Crystal record: CuNCO (P21/m)

This crystal was built from AgNCO (P21/m) by replacing Ag by Cu.

We optimised the atoms and lattice with plane-wave r2SCAN+D3(BJ) in VASP, keeping the symmetry. For comparison we relaxed it with the hybrid HSE06+D3 (VASP) and rev-vdW-DF2 (VASP).

Computing times, on virtual CPUs of a shared Intel Xeon server
Method | k-points | One run
r2SCAN+D3(BJ) (VASP) | 7×4×4 | not given
r2SCAN+D3(BJ) (GPAW) | 7×4×4 | 3.9 min on 8 CPUs
rev-vdW-DF2 (VASP) | 7×4×4 | not given
TPSS (Quantum ESPRESSO) | 7×4×4 | not given
mTASK (VASP) | 7×4×4 | not given
HSE06+D3 (VASP) | 5×3×3 | not given
DD-PBE0 (VASP) | 4×2×2 | not given
RPA@r2SCAN (VASP) | n/a | not given
One run is the wall time to compute the 8-atom cell from scratch, at fixed geometry with those k-points, plus any analysis of its bands, orbitals and charges, which differs between methods. One run of DD-PBE0 (VASP) leaves out the run for its permittivity. Semilocal runs correct the energies, forces and stresses of HSE06+D3 (VASP) for a coarse k-mesh, and a single run's time leaves them out. The RPA's time for a cell covers about twenty starts of its program, on the primitive cell and several k-meshes, which count as one run.

The formation energy's elemental references include diamond-cubic C. HSE06+D3 (VASP): In tests on layered crystals, this functional mostly had a layer's own lattice within 1%, but put the layers 2 to 3% too far apart. The HSE06+D3 k-mesh is coarse, which can put its gap about 0.05 eV off.

The crystal is monoclinic (P21/m). Its primitive cell in JSON:
{"lattice_angstrom": [[3.2796, 0.0, 0.0183], [0.0, 5.4606, 0.0], [0.0228, 0.0, 5.7133]], "species": ["C", "C", "N", "N", "O", "O", "Cu", "Cu"], "fractional": [[0.2627, 0.75, 0.4027], [0.7373, 0.25, 0.5973], [0.1355, 0.75, 0.2052], [0.8645, 0.25, 0.7948], [0.3906, 0.75, 0.5962], [0.6094, 0.25, 0.4038], [0.0, 0.5, 0.0], [0.0, 0.0, 0.0]]}

Method | Band gap (eV) | Formation energy (eV/atom) | Volume per atom (Å³) | Bulk modulus (GPa)
r2SCAN+D3(BJ) | 3.09 | −0.342 | 12.79 | n/a
HSE06+D3 | 4.53 | n/a | 14.53 | n/a
rev-vdW-DF2 | 2.88 | −0.358 | 13.74 | 14

In r2SCAN+D3(BJ) the gap is indirect; the valence edge is mainly Cu d; the conduction edge is mainly Cu p and C p. The machine-learned potential MACE-MPA-0+D3(BJ) has no result, as it relaxes the crystal to another structure.

At 0 K, rev-vdW-DF2 finds no imaginary vibration at the zone centre. The RPA's numerical error is about 5 meV per atom in a crystal with a clear gap and 15 in one without, or at times three times that, so it doesn't resolve smaller differences. In RPA@r2SCAN (VASP), at the r2SCAN+D3(BJ) geometry, this crystal's formation energy from the elements is −0.299 eV/atom.